Crystal record: Ti5Ir6Cu (Immm)

This crystal was modelled from Ti5Co6Cu (Immm) by replacing Co by Ir.

Structure relaxed by r2SCAN in our DFT code. Relaxed separately: the hybrid HSE06 (our DFT code), PBEsol (our DFT code) and the machine-learned potential MACE-MPA-0.

Computing times, on virtual CPUs of a shared AMD EPYC server
Method | k-points | One run
r2SCAN (our DFT code) | 8×8×8 | 3 min on 1 CPU
r2SCAN (GPAW) | 8×8×8 | not given
PBEsol (our DFT code) | 8×8×8 | 1.7 min on 1 CPU
r2SCAN+rVV10 (our DFT code) | 8×8×8 | 50 s on 2 CPUs
HSEsol (our DFT code) | 8×8×8 | 64 s on 16 CPUs
HSE06 (our DFT code) | 8×8×8 | 69 s on 16 CPUs
MACE-MPA-0 | n/a | under 1 s on 1 CPU
PBEsol+DMFT (w2dynamics) | 8×8×8 | not given
One run is the wall time to compute the 12-atom cell from scratch, at fixed geometry with those k-points, plus any analysis of its bands, orbitals and charges, which differs between methods. DMFT's k-points and times are for primitive cells, which can have fewer atoms, and one run covers its bands and all the iterations of its loop.

HSE06 tends to make a metal's bands too wide and its moments too large, so a GGA is often nearer to measurement. The density of states is a broadened average over interpolated bands, and can be 20% or more from the value at the Fermi level itself.

The crystal is orthorhombic (Immm). Its primitive cell in POSCAR format:
Ti5Ir6Cu
1.0
0 -4.1307 0
0 0 6.8524
-6.1791 2.0654 -3.4262
Ti Ir Cu
5 6 1
Direct
0 0 0
0.6484 0.6484 0.2967
0.3516 0.3516 0.7033
0.3233 0.8233 0.6466
0.6767 0.1767 0.3534
0.5 0.7694 0
0.5 0.2306 0
0.8316 0.0711 0.6631
0.1684 0.9289 0.3369
0.8316 0.592 0.6631
0.1684 0.408 0.3369
0 0.5 0

At 0 K, PBEsol finds no imaginary vibration at the zone centre.

Formation energy (eV/atom): r2SCAN gives −0.846, HSE06 gives −0.937, PBEsol gives −0.754, MACE-MPA-0 gives −0.783
Volume per atom (Å³): r2SCAN gives 14.58, HSE06 gives 14.48, PBEsol gives 14.31, MACE-MPA-0 gives 14.69
Bulk modulus (GPa): MACE-MPA-0 gives 231
Density of states within 0.4 eV of E_F (states/eV per atom): r2SCAN gives 0.64, HSE06 gives 0.38, PBEsol gives 0.72
Highest phonon at Γ (cm⁻¹): PBEsol gives 318, MACE-MPA-0 gives 282

It has no band gap in r2SCAN, and the states at the Fermi level are mainly Ti d and Ir d. It has none in HSEsol or HSE06 either. Dynamical mean-field theory (PBEsol+DMFT in w2dynamics; U = 3.7 eV and J = 0.57 eV on Ti d) describes the paramagnet at 600 K. Such results depend on U and J. The paramagnet is a Fermi liquid. It has a mass enhancement of 1.1 and no large unscreened d moment.